Relaxed structures: SrMgAl4

In SrMgAl4, one Mg atom in 9 was replaced by Ag or Cd. All runs used one cell of 54 atoms, in which the atoms and the lattice relaxed.

SrMgAl4 (P-3m1), relaxed in r2SCAN:
{"group": "P-3m1", "cell": {"a": 4.63, "c": 7.262}, "sites": [["Al", "2d", "1/3", "2/3", 0.3048], ["Al", "2d", "1/3", "2/3", 0.6971], ["Mg", "1b", 0, 0, 0.5], ["Sr", "1a", 0, 0, 0]]}

SrMgAl4 (P-3m1), relaxed in PBEsol:
{"group": "P-3m1", "cell": {"a": 4.633, "c": 7.073}, "sites": [["Al", "2d", "1/3", "2/3", 0.2976], ["Al", "2d", "1/3", "2/3", 0.7034], ["Mg", "1b", 0, 0, 0.5], ["Sr", "1a", 0, 0, 0]]}

SrMgAl4 (P-3m1), relaxed in r2SCAN+rVV10:
{"group": "P-3m1", "cell": {"a": 4.615, "c": 7.24}, "sites": [["Al", "2d", "1/3", "2/3", 0.3027], ["Al", "2d", "1/3", "2/3", 0.6989], ["Mg", "1b", 0, 0, 0.5], ["Sr", "1a", 0, 0, 0]]}

SrMgAl4 (P-3m1), relaxed in HSE06:
{"group": "P-3m1", "cell": {"a": 4.652, "c": 7.217}, "sites": [["Al", "2d", "1/3", "2/3", 0.3016], ["Al", "2d", "1/3", "2/3", 0.6996], ["Mg", "1b", 0, 0, 0.5], ["Sr", "1a", 0, 0, 0]]}

Ag substituting for Mg in SrMgAl4 (P-3m1), 1 in 9, relaxed in r2SCAN:
{"group": "R-3m", "cell": {"a": 13.807, "c": 21.915}, "sites": [["Ag", "3b", 0, 0, 0.5], ["Al", "18h", 0.1105, 0.221, 0.5662], ["Al", "18h", 0.1105, 0.221, 0.4331], ["Al", "18h", 0.1109, 0.5554, 0.4342], ["Al", "18h", 0.111, 0.5555, 0.5661], ["Al", "18h", 0.111, 0.2221, 0.2314], ["Al", "18h", 0.1111, 0.2222, 0.1001], ["Mg", "6c", 0, 0, 0.1662], ["Mg", "18g", 0, 0.3331, 0.5], ["Sr", "3a", 0, 0, 0], ["Sr", "6c", 0, 0, 0.3329], ["Sr", "18f", 0, 0.3345, 0]]}

Ag substituting for Mg in SrMgAl4 (P-3m1), 1 in 9, relaxed in PBEsol:
{"group": "R-3m", "cell": {"a": 13.841, "c": 21.268}, "sites": [["Ag", "3b", 0, 0, 0.5], ["Al", "18h", 0.1103, 0.2205, 0.4318], ["Al", "18h", 0.1104, 0.2208, 0.5683], ["Al", "18h", 0.1109, 0.5555, 0.4321], ["Al", "18h", 0.1109, 0.5555, 0.5687], ["Al", "18h", 0.111, 0.5555, 0.7644], ["Al", "18h", 0.1111, 0.2222, 0.2333], ["Mg", "6c", 0, 0, 0.166], ["Mg", "18g", 0, 0.3331, 0.5], ["Sr", "3a", 0, 0, 0], ["Sr", "6c", 0, 0, 0.333], ["Sr", "18f", 0, 0.335, 0]]}

Ag substituting for Mg in SrMgAl4 (P-3m1), 1 in 9, relaxed in r2SCAN+rVV10:
{"group": "R-3m", "cell": {"a": 13.759, "c": 21.884}, "sites": [["Ag", "3b", 0, 0, 0.5], ["Al", "18h", 0.1104, 0.2208, 0.4326], ["Al", "18h", 0.1104, 0.2208, 0.567], ["Al", "18h", 0.1109, 0.5555, 0.4334], ["Al", "18h", 0.111, 0.5555, 0.7661], ["Al", "18h", 0.111, 0.5555, 0.5667], ["Al", "18h", 0.1111, 0.5555, 0.8986], ["Mg", "6c", 0, 0, 0.1662], ["Mg", "18g", 0, 0.3329, 0.5], ["Sr", "3a", 0, 0, 0], ["Sr", "6c", 0, 0, 0.333], ["Sr", "18f", 0, 0.3345, 0]]}

Ag substituting for Mg in SrMgAl4 (P-3m1), 1 in 9, relaxed in HSE06:
{"group": "R-3m", "cell": {"a": 13.751, "c": 22.126}, "sites": [["Ag", "3b", 0, 0, 0.5], ["Al", "18h", 0.1103, 0.2207, 0.4305], ["Al", "18h", 0.1103, 0.2207, 0.5693], ["Al", "18h", 0.1107, 0.5554, 0.765], ["Al", "18h", 0.1108, 0.5554, 0.8997], ["Al", "18h", 0.1108, 0.5554, 0.4314], ["Al", "18h", 0.1109, 0.5555, 0.5689], ["Mg", "6c", 0, 0, 0.1661], ["Mg", "18g", 0, 0.3327, 0.5], ["Sr", "3a", 0, 0, 0], ["Sr", "6c", 0, 0, 0.3326], ["Sr", "18f", 0, 0.3346, 0]]}

Cd substituting for Mg in SrMgAl4 (P-3m1), 1 in 9, relaxed in r2SCAN:
{"group": "R-3m", "cell": {"a": 13.925, "c": 21.711}, "sites": [["Al", "18h", 0.1105, 0.5552, 0.1006], ["Al", "18h", 0.1105, 0.5553, 0.2321], ["Al", "18h", 0.1107, 0.2215, 0.2313], ["Al", "18h", 0.1108, 0.2215, 0.1012], ["Al", "18h", 0.111, 0.5555, 0.4347], ["Al", "18h", 0.111, 0.5555, 0.5652], ["Cd", "3b", 0, 0, 0.5], ["Mg", "6c", 0, 0, 0.1666], ["Mg", "18g", 0, 0.333, 0.5], ["Sr", "3a", 0, 0, 0], ["Sr", "6c", 0, 0, 0.3338], ["Sr", "18f", 0, 0.3337, 0]]}

Cd substituting for Mg in SrMgAl4 (P-3m1), 1 in 9, relaxed in PBEsol:
{"group": "R-3m", "cell": {"a": 13.915, "c": 21.185}, "sites": [["Al", "18h", 0.1107, 0.5554, 0.2345], ["Al", "18h", 0.1108, 0.5554, 0.0985], ["Al", "18h", 0.1108, 0.2216, 0.2335], ["Al", "18h", 0.1108, 0.2217, 0.0986], ["Al", "18h", 0.111, 0.5555, 0.5676], ["Al", "18h", 0.111, 0.5555, 0.4323], ["Cd", "3b", 0, 0, 0.5], ["Mg", "6c", 0, 0, 0.1666], ["Mg", "18g", 0, 0.3329, 0.5], ["Sr", "3a", 0, 0, 0], ["Sr", "6c", 0, 0, 0.3337], ["Sr", "18f", 0, 0.334, 0]]}

Cd substituting for Mg in SrMgAl4 (P-3m1), 1 in 9, relaxed in r2SCAN+rVV10:
{"group": "R-3m", "cell": {"a": 13.88, "c": 21.634}, "sites": [["Al", "18h", 0.1105, 0.5553, 0.1], ["Al", "18h", 0.1106, 0.5553, 0.2329], ["Al", "18h", 0.1108, 0.2216, 0.232], ["Al", "18h", 0.1108, 0.2216, 0.1005], ["Al", "18h", 0.111, 0.5555, 0.434], ["Al", "18h", 0.1111, 0.5555, 0.5658], ["Cd", "3b", 0, 0, 0.5], ["Mg", "6c", 0, 0, 0.1666], ["Mg", "18g", 0, 0.3329, 0.5], ["Sr", "3a", 0, 0, 0], ["Sr", "6c", 0, 0, 0.3338], ["Sr", "18f", 0, 0.3338, 0]]}

Cd substituting for Mg in SrMgAl4 (P-3m1), 1 in 9, relaxed in HSE06:
{"group": "R-3m", "cell": {"a": 13.997, "c": 21.561}, "sites": [["Al", "18h", 0.1104, 0.5552, 0.2332], ["Al", "18h", 0.1104, 0.5552, 0.0997], ["Al", "18h", 0.1107, 0.2214, 0.2322], ["Al", "18h", 0.1107, 0.2214, 0.1004], ["Al", "18h", 0.111, 0.5555, 0.4338], ["Al", "18h", 0.111, 0.5555, 0.566], ["Cd", "3b", 0, 0, 0.5], ["Mg", "6c", 0, 0, 0.1667], ["Mg", "18g", 0, 0.333, 0.5], ["Sr", "3a", 0, 0, 0], ["Sr", "6c", 0, 0, 0.3337], ["Sr", "18f", 0, 0.3337, 0]]}
